Crystal record: HfTa2Nb3C6 (P4mm)

The starting structure is that of TaC (Fm-3m), with 1/2 of the Ta replaced by Nb and 1/6 of the Ta replaced by Hf in one ordered arrangement.

Structure relaxed by r2SCAN in our DFT code. Relaxed separately: PBEsol (our DFT code).

Computing times, on virtual CPUs of a shared AMD EPYC server
Method | k-points | One run
r2SCAN (our DFT code) | 10×10×3 | 79 s on 1 CPU
r2SCAN (GPAW) | 10×10×3 | not given
PBEsol (our DFT code) | 10×10×3 | 49 s on 1 CPU
SCAN+rVV10 (VASP) | 10×10×3 | not given
SCAN (VASP) | 10×10×3 | not given
HSE06 (our DFT code) | 10×10×3 | 84 s on 6 CPUs
HSE03+SOC (our DFT code) | 10×10×3 | 3.8 min on 16 CPUs
One run is the wall time to compute the 12-atom cell from scratch, at fixed geometry with those k-points, plus any analysis of its bands, orbitals and charges, which differs between methods.

The formation energy's elemental references include diamond-cubic C. The resistivity is only the part that phonons cause in a perfect, ordered crystal, by the Boltzmann equation with harmonic phonons and no thermal expansion. In tests, half of 74 compounds measured 1.1 to 2 times r2SCAN's value, or 1.2 to 2.1 times PBEsol's, in part from their defects. A quarter measured more, carbides often several times as much, and a few about a third less than was computed. Spin-orbit coupling is left out, and can matter with Hf or Ta: in tests with Ta, W, Re, Ir and Pt, leaving it out put the resistivity 4 to 36% low. The mean over directions is the inverse of the mean conductivity, and is near a polycrystal's value.

The crystal is tetragonal (P4mm). Its primitive cell in extended XYZ format, in Å:
12
Lattice="3.1847 0 0 0 3.1847 0 0 0 13.47" pbc="T T T"
C 0 0 2.247
C 1.592 1.592 4.537
C 0 0 6.761
C 1.592 1.592 8.964
C 0 0 11.201
C 1.592 1.592 13.435
Nb 0 0 13.432
Nb 0 0 4.516
Nb 1.592 1.592 11.21
Hf 1.592 1.592 2.246
Ta 1.592 1.592 6.749
Ta 0 0 8.993

At 0 K, PBEsol finds no imaginary vibration in a supercell of 384 atoms, though the machine-learned potential PET-MAD-S 1.6 finds it unstable, with imaginary vibration in a supercell of 48 atoms (down to 34i cm⁻¹).

Property | r2SCAN | PBEsol
Formation energy (eV/atom) | −0.785 | −0.713
Volume per atom (Å³) | 11.38 | 11.17
Resistivity from phonons at 300 K (mean over directions), in μΩ cm | n/a | 21.0
Bulk modulus (GPa) | n/a | 315

It has no band gap in r2SCAN, and the states at the Fermi level are mainly Nb d and Ta d. It has none in HSE06 or HSE03+SOC either.